Crystal record: NbCu3 (P4/nmm)

NbCu3 was derived from VAu3 (P4/nmm) by replacing V by Nb, then replacing Au by Cu.

The DFT code relaxed the cell in r2SCAN, with the DFT code's soft PAW datasets, plane waves to 500 eV, Gaussian smearing of 0.1 eV. A copy was also relaxed with the hybrid HSE06, PBEsol and the machine-learned potential PET-OMat-S.

Computing times, on virtual CPUs of a shared Intel Xeon server
Method | k-points | One run
r2SCAN | 11×11×3 | 66 s on 1 CPU
PBEsol | 11×11×3 | 53 s on 1 CPU
r2SCAN+SOC | 11×11×3 | 1.8 min on 2 CPUs
HSE06 | 9×9×3 | 97 s on 4 CPUs
PET-OMat-S | n/a | under 1 s on 1 CPU
One run is the wall time to compute the 8-atom cell from scratch, at fixed geometry with those k-points, plus any analysis of its bands, orbitals and charges, which differs between methods.

The cell's proportions changed by 63% as it relaxed. HSE06 tends to make a metal's bands too wide and its moments too large, so a GGA is often nearer to measurement. The density of states is a broadened average over interpolated bands, and can be 20% or more from the value at the Fermi level itself.

The crystal is tetragonal (P4/nmm). Its primitive cell in POSCAR format:
NbCu3
1.0
2.6866 0 0
0 2.6866 0
0 0 14.6046
Nb Cu
2 6
Direct
0.5 0 0.0831
0 0.5 0.9169
0.5 0 0.3343
0 0.5 0.6657
0.5 0 0.5554
0 0.5 0.4446
0.5 0 0.7771
0 0.5 0.2229

Formation energy (eV/atom): r2SCAN gives 0.037, HSE06 gives 0.035, PBEsol gives 0.036, PET-OMat-S gives 0.037
Volume per atom (Å³): r2SCAN gives 13.18, HSE06 gives 13.53, PBEsol gives 12.96, PET-OMat-S gives 13.54
Bulk modulus (GPa): PBEsol gives 169, PET-OMat-S gives 147
Density of states at E_F (states/eV per atom): r2SCAN gives 0.49, HSE06 gives 0.34, PBEsol gives 0.50
Highest phonon at Γ (cm⁻¹): r2SCAN gives 250, HSE06 gives 238, PBEsol gives 255, PET-OMat-S gives 241

It has no band gap in r2SCAN. It has none in HSE06 either. With 14×14×4 k-points in place of 11×11×3, r2SCAN gives a density of states at E_F of 0.44 states/eV per atom.

At 0 K, r2SCAN finds no imaginary vibration at the zone centre. In r2SCAN it is unstable against its elements.